Relaxed structures: Cu3AsSe4

In Cu3AsSe4, a fraction x of the Cu atoms was replaced by Au. Every composition used one cell of 8 atoms with 3 of these sites, and the atoms and the lattice relaxed.

Cu3AsSe4 (I-42m), relaxed in TM (VASP):
{"group": "I-42m", "cell": {"a": 5.543, "c": 10.947}, "sites": [["As", "2b", 0, 0, 0.5], ["Cu", "2a", 0, 0, 0], ["Cu", "4d", 0, 0.5, 0.25], ["Se", "8i", 0.2456, 0.2456, 0.8708]]}

Cu3AsSe4 (I-42m), relaxed in HSE03 (our DFT code):
{"group": "I-42m", "cell": {"a": 5.605, "c": 11.055}, "sites": [["As", "2b", 0, 0, 0.5], ["Cu", "2a", 0, 0, 0], ["Cu", "4d", 0, 0.5, 0.25], ["Se", "8i", 0.2448, 0.2448, 0.3737]]}

Cu3AsSe4 (I-42m), relaxed in LDA (SIESTA):
{"group": "I-42m", "cell": {"a": 5.552, "c": 11.001}, "sites": [["As", "2b", 0, 0, 0.5], ["Cu", "2a", 0, 0, 0], ["Cu", "4d", 0, 0.5, 0.25], ["Se", "8i", 0.2402, 0.2402, 0.869]]}

Cu2AuAsSe4 (I-42m), relaxed in PBEsol (our DFT code):
{"group": "I-42m", "cell": {"a": 5.688, "c": 10.972}, "sites": [["As", "2b", 0, 0, 0.5], ["Au", "2a", 0, 0, 0], ["Cu", "4d", 0, 0.5, 0.25], ["Se", "8i", 0.2431, 0.2431, 0.3641]]}

Cu2AuAsSe4 (I-42m), relaxed in TM (VASP):
{"group": "I-42m", "cell": {"a": 5.737, "c": 10.785}, "sites": [["As", "2b", 0, 0, 0.5], ["Au", "2a", 0, 0, 0], ["Cu", "4d", 0, 0.5, 0.25], ["Se", "8i", 0.2385, 0.2385, 0.3646]]}

Cu2AuAsSe4 (I-42m), relaxed in HSE03 (our DFT code):
{"group": "I-42m", "cell": {"a": 5.778, "c": 10.944}, "sites": [["As", "2b", 0, 0, 0.5], ["Au", "2a", 0, 0, 0], ["Cu", "4d", 0, 0.5, 0.25], ["Se", "8i", 0.2337, 0.2337, 0.3684]]}

Cu2AuAsSe4 (I-42m), relaxed in HSE06 (our DFT code):
{"group": "I-42m", "cell": {"a": 5.773, "c": 10.928}, "sites": [["As", "2b", 0, 0, 0.5], ["Au", "2a", 0, 0, 0], ["Cu", "4d", 0, 0.5, 0.25], ["Se", "8i", 0.2332, 0.2332, 0.3686]]}

Cu2AuAsSe4 (I-42m), relaxed in LDA (SIESTA):
{"group": "I-42m", "cell": {"a": 5.728, "c": 10.945}, "sites": [["As", "2b", 0, 0, 0.5], ["Au", "2a", 0, 0, 0], ["Cu", "4d", 0, 0.5, 0.25], ["Se", "8i", 0.2443, 0.2443, 0.3627]]}

CuAu2AsSe4 (I-42m), relaxed in PBEsol (our DFT code):
{"group": "I-42m", "cell": {"a": 5.661, "c": 11.827}, "sites": [["As", "2b", 0, 0, 0.5], ["Au", "4d", 0, 0.5, 0.25], ["Cu", "2a", 0, 0, 0], ["Se", "8i", 0.2393, 0.2393, 0.8816]]}

CuAu2AsSe4 (I-42m), relaxed in HSE06 (our DFT code):
{"group": "I-42m", "cell": {"a": 5.704, "c": 11.936}, "sites": [["As", "2b", 0, 0, 0.5], ["Au", "4d", 0, 0.5, 0.25], ["Cu", "2a", 0, 0, 0], ["Se", "8i", 0.2442, 0.2442, 0.3857]]}

Au3AsSe4 (I-42m), unstable to distortion according to a learned potential, relaxed in r2SCAN (our DFT code):
{"group": "I-42m", "cell": {"a": 5.904, "c": 11.748}, "sites": [["As", "2b", 0, 0, 0.5], ["Au", "2a", 0, 0, 0], ["Au", "4d", 0, 0.5, 0.25], ["Se", "8i", 0.2418, 0.2418, 0.3779]]}

Au3AsSe4 (I-42m), unstable to distortion according to a learned potential, relaxed in PBEsol (our DFT code):
{"group": "I-42m", "cell": {"a": 5.876, "c": 11.621}, "sites": [["As", "2b", 0, 0, 0.5], ["Au", "2a", 0, 0, 0], ["Au", "4d", 0, 0.5, 0.25], ["Se", "8i", 0.2465, 0.2465, 0.376]]}

Au3AsSe4 (I-42m), unstable to distortion according to a learned potential, relaxed in HSE06 (our DFT code):
{"group": "I-42m", "cell": {"a": 5.906, "c": 11.717}, "sites": [["As", "2b", 0, 0, 0.5], ["Au", "2a", 0, 0, 0], ["Au", "4d", 0, 0.5, 0.25], ["Se", "8i", 0.2337, 0.2337, 0.3808]]}

Au3AsSe4 (I-42m), unstable to distortion according to a learned potential, relaxed in LDA (SIESTA):
{"group": "I-42m", "cell": {"a": 5.916, "c": 11.641}, "sites": [["As", "2b", 0, 0, 0.5], ["Au", "2a", 0, 0, 0], ["Au", "4d", 0, 0.5, 0.25], ["Se", "8i", 0.247, 0.247, 0.3757]]}
